Relaxed structures: W2MoGeSi5

Films of W2MoGeSi5 with (010) faces were cut to different thicknesses. Each has the bulk's composition, and bare surfaces. Indices refer to the conventional cell of the ordered crystal (Cm). The in-plane lattice was held at the bulk's, and all atoms relaxed.

W2MoGeSi5 (Cm), relaxed in r2SCAN:
{"group": "Cm", "cell": {"a": 7.87, "b": 4.565, "c": 7.898, "beta": 119.85}, "sites": [["Ge", "2a", 0.1662, 0.5, 0.6661], ["Mo", "2a", 0.1673, 0.5, 0.3313], ["Si", "2a", 0.0031, 0, 0.3339], ["Si", "2a", 0.1666, 0.5, 0.0049], ["Si", "2a", 0.3282, 0, 0.3291], ["Si", "2a", 0.3359, 0, 0.9997], ["Si", "2a", 0.4975, 0.5, 0.6664], ["W", "2a", 0.003, 0, 0.0026], ["W", "2a", 0.3323, 0, 0.6661]]}

W2MoGeSi5 (Cm), relaxed in PBEsol:
{"group": "Cm", "cell": {"a": 7.877, "b": 4.549, "c": 7.878, "beta": 119.97}, "sites": [["Ge", "2a", 0.1658, 0.5, 0.6659], ["Mo", "2a", 0.1673, 0.5, 0.3313], ["Si", "2a", 0.0027, 0, 0.3339], ["Si", "2a", 0.1669, 0.5, 0.0047], ["Si", "2a", 0.3289, 0, 0.3294], ["Si", "2a", 0.3355, 0, 0.9998], ["Si", "2a", 0.4977, 0.5, 0.6663], ["W", "2a", 0.003, 0, 0.0026], ["W", "2a", 0.3322, 0, 0.666]]}

The (010) surface of W2MoGeSi5 (Cm), 4.6 Å film, relaxed in r2SCAN:
18
Lattice="7.8983 0.0152 0 -3.9314 6.8183 0 0 0 15.2755" pbc="T T F"
Ge -0.668 5.818 6.042
Si 7.158 1.185 6.306
Si 0.803 3.341 6.304
Si 4.565 5.592 6.316
Mo 2.01 5.692 6.468
Si 4.584 1.23 6.597
Si 3.343 3.342 6.594
W -1.899 3.439 6.826
W 1.904 1.121 6.904
W 0.067 0.029 8.45
W -0.062 4.53 8.372
Si 2.618 4.639 8.678
Si 1.377 6.751 8.682
Mo 3.976 2.283 8.807
Si 6.531 2.183 8.96
Si 5.192 4.594 8.97
Si -1.163 6.75 8.972
Ge 1.298 2.408 9.234

The (010) surface of W2MoGeSi5 (Cm), 4.6 Å film, relaxed in PBEsol:
18
Lattice="7.8779 0 0 -3.9344 6.8238 0 0 0 15.2755" pbc="T T F"
Ge -0.669 5.815 6.065
Si 7.136 1.174 6.316
Si 0.786 3.341 6.313
Si 4.55 5.577 6.322
Mo 1.994 5.685 6.482
Si 4.57 1.216 6.59
Si 3.323 3.341 6.591
W -1.904 3.437 6.829
W 1.899 1.121 6.901
W 0.063 0.026 8.447
W -0.068 4.533 8.375
Si 2.603 4.628 8.686
Si 1.356 6.753 8.685
Mo 3.961 2.273 8.794
Si 6.517 2.165 8.954
Si 5.169 4.586 8.959
Si -1.181 6.752 8.963
Ge 1.298 2.403 9.211

The (010) surface of W2MoGeSi5 (Cm), 6.8 Å film, relaxed in r2SCAN:
27
Lattice="7.8983 0.0152 0 -3.9314 6.8183 0 0 0 17.551" pbc="T T F"
Ge -0.623 5.633 6.271
Si -0.631 1.111 6.483
Si 4.605 1.206 6.511
Si 0.649 3.423 6.481
Si 3.322 3.377 6.489
Si 4.585 5.72 6.505
W 1.977 1.138 6.617
W 5.919 3.405 6.63
Mo 2.018 5.697 6.621
Si 2.632 0.014 8.776
Ge 1.318 2.299 8.776
Mo 3.964 2.295 8.776
Si 6.541 2.291 8.776
Si -2.6 4.541 8.776
W -0.004 4.586 8.776
Si 2.66 4.601 8.776
Si 1.33 6.806 8.776
W 3.953 6.831 8.776
W 1.977 1.138 10.934
W 5.919 3.405 10.921
Mo 2.018 5.697 10.93
Si 4.605 1.206 11.041
Si 4.585 5.72 11.046
Si -0.631 1.111 11.068
Si 0.649 3.423 11.07
Si 3.322 3.377 11.062
Ge -0.623 5.633 11.28

The (010) surface of W2MoGeSi5 (Cm), 6.8 Å film, relaxed in PBEsol:
27
Lattice="7.8779 0 0 -3.9344 6.8238 0 0 0 17.551" pbc="T T F"
Ge -0.633 5.645 6.283
Si -0.638 1.116 6.486
Si 4.594 1.186 6.516
Si 0.645 3.421 6.483
Si 3.302 3.378 6.494
Si 4.566 5.702 6.508
W 1.968 1.134 6.628
W 5.899 3.393 6.64
Mo 2.001 5.69 6.636
Si 2.629 0.004 8.776
Ge 1.31 2.299 8.776
Mo 3.948 2.285 8.776
Si 6.523 2.273 8.776
Si -2.606 4.547 8.776
W -0.012 4.583 8.776
Si 2.645 4.588 8.776
Si 1.311 6.804 8.776
W 3.93 6.822 8.776
W 1.968 1.134 10.923
W 5.899 3.393 10.911
Mo 2.001 5.69 10.915
Si 4.594 1.186 11.035
Si 4.566 5.702 11.043
Si -0.638 1.116 11.065
Si 0.645 3.421 11.068
Si 3.302 3.378 11.057
Ge -0.633 5.645 11.268

The (010) surface of W2MoGeSi5 (Cm), 9.1 Å film, relaxed in r2SCAN:
36
Lattice="7.8983 0.0152 0 -3.9314 6.8183 0 0 0 19.8265" pbc="T T F"
Ge -0.612 5.617 6.268
Si 7.265 1.108 6.484
Si 4.59 1.223 6.497
Si 0.646 3.424 6.464
Si 3.337 3.373 6.496
Si 4.576 5.743 6.486
W 1.975 1.147 6.598
W 5.921 3.402 6.631
Mo 2.017 5.692 6.612
Si 2.629 0.018 8.729
Si 1.33 6.814 8.746
Ge 1.323 2.291 8.777
Mo 3.968 2.285 8.809
Si 6.55 2.285 8.771
Si -2.608 4.543 8.757
W 0.006 4.567 8.758
Si 2.661 4.588 8.759
W 3.958 6.822 8.796
W 5.923 3.413 11.03
Ge -0.643 5.7 11.05
Mo 2.002 5.695 11.017
Si -0.642 1.133 11.07
W 1.972 1.158 11.069
Si 4.627 1.179 11.067
Si 0.664 3.427 11.098
Si 3.296 3.405 11.08
Si 4.584 5.694 11.056
Mo 3.983 2.283 13.215
W 0.01 4.556 13.229
W 3.956 6.811 13.195
Si 6.542 2.334 13.341
Si 5.299 4.517 13.342
Si 2.624 4.633 13.33
Si 1.372 6.782 13.331
Si 2.612 0.015 13.363
Ge 1.353 2.208 13.559

The (010) surface of W2MoGeSi5 (Cm), 9.1 Å film, relaxed in PBEsol:
36
Lattice="7.8779 0 0 -3.9344 6.8238 0 0 0 19.8265" pbc="T T F"
Ge -0.625 5.631 6.28
Si 7.237 1.1 6.491
Si 4.577 1.204 6.507
Si 0.646 3.417 6.47
Si 3.317 3.373 6.505
Si 4.559 5.724 6.493
W 1.965 1.144 6.607
W 5.902 3.39 6.64
Mo 2.001 5.686 6.625
Si 2.624 0.011 8.731
Ge 1.315 2.288 8.781
Mo 3.953 2.277 8.815
Si 6.532 2.27 8.775
Si -2.612 4.548 8.761
W -0.001 4.565 8.763
Si 2.645 4.576 8.765
Si 1.312 6.812 8.752
W 3.933 6.812 8.801
W 5.9 3.4 11.025
Ge -0.653 5.7 11.045
Mo 1.986 5.689 11.012
Si -0.644 1.136 11.065
W 1.966 1.153 11.063
Si 4.613 1.164 11.061
Si 0.657 3.423 11.095
Si 3.279 3.4 11.074
Si 4.565 5.681 11.052
Mo 3.968 2.274 13.201
W -0.002 4.556 13.22
W 3.935 6.802 13.187
Si 6.527 2.312 13.333
Si 5.27 4.512 13.336
Si 2.61 4.616 13.32
Si 1.35 6.785 13.322
Si 2.613 0.005 13.356
Ge 1.342 2.219 13.547
